Relaxed structures: CuGaSe2

In CuGaSe2, one Se atom in 20 was replaced by Cl or Te. All runs used one cell of 40 atoms, in which the atoms and the lattice relaxed.

Cl substituting for Se in CuGaSe2 (I-42d), 1 in 20, relaxed in PBEsol:
40
Lattice="-3.9326 5.5406 -7.8822 -7.8713 5.5693 3.9643 3.9515 5.6013 7.9153" pbc="T T T"
Se -3.942 6.927 -5.938
Cl -9.84 9.696 -3.963
Ga -3.936 5.548 -3.92
Ga -1.956 2.762 -1.967
Cu -1.984 8.358 -1.963
Se -3.896 6.943 -1.914
Ga -5.888 8.344 -1.936
Se -1.997 4.157 0.036
Ga 0.006 5.548 0.027
Cu -3.916 5.562 0.026
Se -9.786 9.741 -0.005
Se -1.906 9.729 -0.021
Ga -3.904 11.14 0.023
Se -5.91 9.741 0.063
Cu -7.846 11.119 0.057
Se -3.967 6.959 1.948
Ga -5.927 13.836 1.912
Cu -1.954 2.773 1.971
Se -7.81 6.95 2.015
Se 0.026 6.97 2.015
Cu -5.888 8.361 2.005
Ga -1.969 8.372 2.002
Se -7.946 12.506 1.98
Se -3.877 12.533 2.046
Se -1.911 4.155 3.913
Se -5.849 9.749 3.937
Se 1.919 4.208 3.99
Cu -0.017 5.599 3.965
Ga -3.827 5.664 4.012
Se -1.991 9.756 4.014
Cu -3.922 11.147 3.98
Se -0.02 6.988 5.901
Se -3.952 12.562 5.895
Se -3.885 7.008 6.041
Ga -5.901 8.386 5.954
Cu -1.947 8.391 5.968
Cu -5.91 13.858 6.093
Cu 3.857 5.668 7.921
Se -1.917 9.799 7.888
Ga -3.949 11.173 7.914

Te substituting for Se in CuGaSe2 (I-42d), 1 in 20, relaxed in PBEsol:
40
Lattice="-3.9506 5.5532 -7.901 -7.8996 5.5575 3.9527 3.9559 5.5653 7.9068" pbc="T T T"
Se -3.995 6.989 -5.926
Ga -3.955 5.565 -3.949
Te -9.948 9.722 -3.873
Ga -1.985 2.79 -1.959
Ga -5.929 8.328 -1.97
Cu -1.968 8.318 -1.985
Se -3.921 6.944 -1.939
Se -1.959 9.728 -0.058
Cu -0.122 0.105 0.006
Se -2.005 4.171 0.045
Cu -3.937 5.568 0.014
Se -9.861 9.722 -0.006
Se -5.967 9.717 0.028
Cu -7.911 11.095 -0.03
Ga -3.961 11.099 -0.016
Se -3.954 6.979 1.94
Se -7.943 12.465 1.922
Ga -5.924 13.828 1.899
Cu -2.007 2.796 1.991
Se 0.008 6.911 2.021
Se -7.875 6.977 1.991
Cu -5.914 8.342 1.98
Ga -1.955 8.359 1.957
Se -3.908 12.477 1.987
Se -1.913 4.171 3.936
Se -5.889 9.728 3.922
Ga -7.896 11.109 3.949
Cu -3.948 11.115 3.947
Se 1.971 4.168 3.987
Cu 0.03 5.546 3.978
Ga -3.862 5.626 3.958
Se -1.996 9.738 3.963
Se -0.023 6.956 5.897
Ga -5.912 8.348 5.929
Cu -1.949 8.365 5.909
Se -3.958 12.475 5.913
Se -3.89 6.986 5.975
Cu -5.922 13.794 6.056
Se -1.912 9.733 7.855
Ga -3.922 11.104 7.921
